Computed properties of NiAgCu6 (P2/m)

The starting structure is that of Cu (Fm-3m), with 1/8 of the Cu replaced by Ni and 1/8 of the Cu replaced by Ag in one ordered arrangement.

Method
The geometry is from r2SCAN (our DFT code, 500 eV cutoff) under symmetry constraints. Single-point runs followed with the hybrid HSEsol+SOC (our DFT code). Values from the hybrid HSE06 (our DFT code) and PBEsol (our DFT code) follow a separate relaxation.

Computing times, on virtual CPUs of a shared Intel Xeon server
Method | k-points | One run
r2SCAN (our DFT code) | 8×14×4 | 4.5 min on 1 CPU
r2SCAN (VASP) | 8×14×4 | not given
PBEsol (our DFT code) | 8×14×4 | 3.1 min on 1 CPU
mBEEF (VASP) | 8×14×4 | not given
r2SCAN+rVV10 (our DFT code) | 8×14×4 | 1.7 min on 2 CPUs
HSEsol+SOC (our DFT code) | 7×11×3 | 7.4 min on 16 CPUs
HSE06 (our DFT code) | 7×11×3 | 2.1 min on 6 CPUs
One run is the wall time to compute the 8-atom cell from scratch, at fixed geometry with those k-points, plus any analysis of its bands, orbitals and charges, which differs between methods.

The properties listed below are for a state with no moment on Ni. HSE06 tends to make a metal's bands too wide and its moments too large, so a GGA is often nearer to measurement. HSEsol+SOC tends to make a metal's bands too wide and its moments too large, so a GGA is often nearer to measurement. HSEsol is HSE06's screened hybrid on PBEsol in place of PBE. The density of states is a broadened average over interpolated bands, and can be 20% or more from the value at the Fermi level itself. The k-mesh alone can make changes of about 3% in the density of states, so its trend here is hardly resolved.

Structure
data_NiAgCu6
_symmetry_space_group_name_H-M 'P2/m'
_symmetry_Int_Tables_number 10
_cell_length_a 4.422
_cell_length_b 2.612
_cell_length_c 8.522
_cell_angle_alpha 90
_cell_angle_beta 101.13
_cell_angle_gamma 90
loop_
_atom_site_label
_atom_site_fract_x
_atom_site_fract_y
_atom_site_fract_z
Ni1 0.5 0 0.5
Cu1 0.2584 0.5 0.2648
Cu2 0.5 0.5 0
Cu3 0.256 0 0.7428
Cu4 0 0.5 0.5
Ag1 0 0 0

Stability
At 0 K, PBEsol finds no imaginary vibration at the zone centre. In r2SCAN it is unstable against its elements.

Properties
Method | Formation energy (eV/atom) | Volume per atom (Å³) | Density of states at E_F (states/eV per atom) | Highest phonon at Γ (cm⁻¹)
r2SCAN | 0.081 | 12.07 | 0.35 | n/a
HSE06 | 0.080 | 12.54 | 0.24 | n/a
PBEsol | 0.063 | 11.91 | 0.37 | 278
HSEsol+SOC | n/a | n/a | 0.24 | n/a

It has no band gap in r2SCAN. It has none in HSEsol+SOC or HSE06 either.